Relaxed structures: Ni3Fe

The crystal structure of Ni3Fe was changed from P2/m to I4/mmm, Pmmn or Pm-3m. The composition was held, and the atoms and the lattice relaxed within each structure's symmetry.

Ni3Fe (P2/m), spin-polarized, relaxed in PBEsol (VASP):
{"group": "P2/m", "cell": {"a": 4.279, "b": 2.459, "c": 8.171, "beta": 99.86}, "sites": [["Fe", "2m", 0.3661, 0, 0.1276], ["Ni", "2m", 0.125, 0, 0.3739], ["Ni", "2n", 0.1333, 0.5, 0.8756], ["Ni", "2n", 0.3736, 0.5, 0.6248]]}
